Relaxed structures: MgCd3Te4

The amount of As in MgCd3Te4 was varied, by putting it in place of one Te atom (site 1 of 4) in cells of 32 and 8 atoms. In each cell the atoms and the lattice relaxed.

As substituting for Te (site 1 of 4) in MgCd3Te4 (R3m), 6.25% As, spin-polarized, relaxed in PBEsol:
{"group": "R3m", "cell": {"a": 9.094, "c": 44.828}, "sites": [["As", "3a", 0, 0, 0.062], ["Cd", "3a", 0, 0, 0.0046], ["Cd", "3a", 0, 0, 0.5001], ["Cd", "3a", 0, 0, 0.7491], ["Cd", "9b", 0.0241, 0.512, 0.7487], ["Cd", "9b", 0.1671, 0.3341, 0.8338], ["Cd", "9b", 0.1679, 0.3357, 0.3336], ["Mg", "3a", 0, 0, 0.2501], ["Mg", "9b", 0.1667, 0.3335, 0.5834], ["Te", "3a", 0, 0, 0.3122], ["Te", "3a", 0, 0, 0.5628], ["Te", "3a", 0, 0, 0.812], ["Te", "9b", 0.0003, 0.5001, 0.8116], ["Te", "9b", 0.0043, 0.5022, 0.0627], ["Te", "9b", 0.1667, 0.3334, 0.8963], ["Te", "9b", 0.1687, 0.3374, 0.6456]]}

As substituting for Te (site 1 of 4) in MgCd3Te4 (R3m), 25% As, relaxed in PBEsol:
8
Lattice="-4.472 0 0 -2.236 -3.8729 0 0 -2.5819 14.8032" pbc="T T T"
Te -4.472 -2.582 0.872
Mg -4.472 -2.582 3.651
Te -2.236 -1.291 4.625
Cd -4.472 -5.164 7.425
Te -2.236 -3.873 8.467
Cd -2.236 -3.873 11.336
As -4.472 -2.582 11.979
Cd -4.472 -2.582 14.559
